Relaxed structures: Li2AgMnCl6

One point defect at a time was put into Li2AgMnCl6: Mn-on-Li antisite (site 2 of 2); Cl interstitial. The perfect cell has 30 atoms. Its lattice was held, and the atoms relaxed.

A neutral Mn-on-Li antisite (site 2 of 2) in Li2AgMnCl6 (P1), 30-atom cell, spin-polarized, relaxed in r2SCAN:
30
Lattice="0.0104 4.0108 -5.8643 0.357 -7.2109 -5.9114 -9.2315 -5.6265 -0.1236" pbc="T T T"
Cl -8.219 -6.981 -10.592
Cl -4.774 -5.095 -10.592
Cl -1.863 -3.511 -10.499
Ag -5.986 -7.215 -9.391
Mn -2.909 -5.241 -8.827
Li 0.087 0.287 -8.6
Cl -3.954 -7.201 -7.595
Cl -3.993 -3.419 -7.581
Cl -7.108 -9.015 -7.508
Cl -6.978 -5.309 -7.5
Cl -0.794 -5.226 -7.478
Cl -0.951 -1.573 -7.408
Mn -6.133 -3.585 -6.146
Mn 0.149 -3.472 -6.113
Li -6.017 -7.232 -5.989
Li -2.988 -1.627 -5.97
Li -9.214 -1.853 -5.781
Cl -5.177 -5.277 -4.753
Cl -8.092 -7.596 -4.717
Cl -1.75 -3.474 -4.727
Cl -5.129 -1.99 -4.732
Cl -2.286 0.326 -4.572
Cl -8.079 -3.608 -4.549
Ag -2.937 -5.436 -3.389
Ag 0 0.005 -3.262
Li -6.298 -3.788 -2.756
Cl -4.119 -3.741 -1.667
Cl -1.068 -1.779 -1.592
Cl -7.196 -5.858 -1.549
Mn -3.179 -1.907 -0.41

A neutral Mn-on-Li antisite (site 2 of 2) in Li2AgMnCl6 (P1), 30-atom cell, spin-polarized, relaxed in PBEsol:
30
Lattice="0.0242 3.9549 -5.776 0.3597 -7.1331 -5.8388 -9.1229 -5.5654 -0.1118" pbc="T T T"
Cl -8.085 -6.898 -10.457
Cl -4.683 -5.086 -10.446
Cl -1.838 -3.491 -10.353
Ag -5.907 -7.155 -9.227
Mn -2.866 -5.211 -8.684
Li 0.092 0.283 -8.521
Cl -3.896 -7.14 -7.48
Cl -3.948 -3.404 -7.47
Cl -7.011 -8.92 -7.412
Cl -6.883 -5.259 -7.397
Cl -0.784 -5.18 -7.379
Cl -0.922 -1.598 -7.311
Mn -6.06 -3.55 -6.048
Mn 0.159 -3.438 -6.029
Li -5.951 -7.139 -5.923
Li -2.946 -1.631 -5.879
Li 0.025 3.75 -5.636
Cl -5.106 -5.227 -4.655
Cl -7.995 -7.509 -4.633
Cl -1.728 -3.454 -4.645
Cl -5.072 -1.972 -4.641
Cl -7.981 -3.574 -4.508
Cl -2.227 0.313 -4.474
Ag -2.894 -5.384 -3.327
Ag 0.032 0.007 -3.207
Li -6.191 -3.728 -2.76
Cl -4.027 -3.685 -1.612
Cl -1.093 -1.75 -1.56
Cl -7.109 -5.778 -1.538
Mn -3.131 -1.896 -0.358

A neutral Cl interstitial in Li2AgMnCl6 (P1), 30-atom cell, spin-polarized, relaxed in r2SCAN:
31
Lattice="0.0104 4.0108 -5.8643 0.357 -7.2109 -5.9114 -9.2315 -5.6265 -0.1236" pbc="T T T"
Li -8.805 -8.702 -11.73
Ag -5.86 -6.977 -11.189
Cl -1.558 -3.601 -10.295
Cl -8.267 -6.917 -10.246
Cl -5.321 -6.817 -8.61
Li -3.402 -5.395 -8.636
Li 0.015 0.21 -8.47
Cl -4.228 -3.448 -7.417
Cl -3.096 -7.501 -7.34
Cl -1.008 -1.667 -7.328
Cl -7.163 -9.106 -7.212
Cl -0.712 -5.198 -7.199
Cl -7.249 -4.989 -7.142
Li -6.098 -7.044 -6.257
Mn -6.053 -3.512 -5.969
Mn 0.136 -3.511 -5.883
Li -2.881 -1.595 -5.857
Mn -2.8 2.126 -5.926
Cl -4.459 -8.782 -4.923
Cl -8.137 -7.53 -4.603
Cl -4.92 -2.079 -4.611
Cl -5.148 -5.412 -4.546
Cl -1.759 -3.437 -4.535
Cl -7.832 -3.315 -4.454
Cl -2.202 0.336 -4.445
Ag -2.902 -5.601 -3.323
Ag -9.143 -5.409 -3.318
Li -6.018 -3.74 -2.78
Cl -7.173 -5.473 -1.445
Cl -3.886 -3.641 -1.422
Cl -0.858 -1.924 -1.209

A neutral Cl interstitial in Li2AgMnCl6 (P1), 30-atom cell, spin-polarized, relaxed in PBEsol:
31
Lattice="0.0242 3.9549 -5.776 0.3597 -7.1331 -5.8388 -9.1229 -5.5654 -0.1118" pbc="T T T"
Li -8.721 -8.633 -11.613
Ag -5.793 -6.901 -10.908
Cl -8.191 -6.861 -10.116
Cl -1.558 -3.655 -10.148
Li -3.431 -5.299 -8.512
Li 0.008 0.209 -8.407
Cl -5.193 -6.765 -8.338
Cl -2.717 -7.577 -7.337
Cl -4.156 -3.333 -7.299
Cl -1.008 -1.707 -7.287
Cl -7.12 -8.994 -7.113
Cl -0.732 -5.153 -7.117
Cl -7.074 -4.848 -7.121
Cl -0.697 1.773 -6.713
Li -6.043 -6.956 -6.126
Mn -5.965 -3.425 -5.876
Mn 0.107 -3.473 -5.821
Li -2.875 -1.623 -5.836
Mn -2.734 2.007 -5.833
Cl -4.448 -8.692 -4.96
Cl -8.103 -7.402 -4.549
Cl -5.069 -5.312 -4.462
Cl -1.764 -3.4 -4.481
Cl -4.867 -1.995 -4.521
Cl -7.714 -3.259 -4.371
Cl -2.239 0.316 -4.329
Ag -2.842 -5.564 -3.352
Ag -9.026 -5.28 -3.307
Li -5.96 -3.624 -2.687
Cl -7.124 -5.372 -1.432
Cl -3.75 -3.585 -1.395
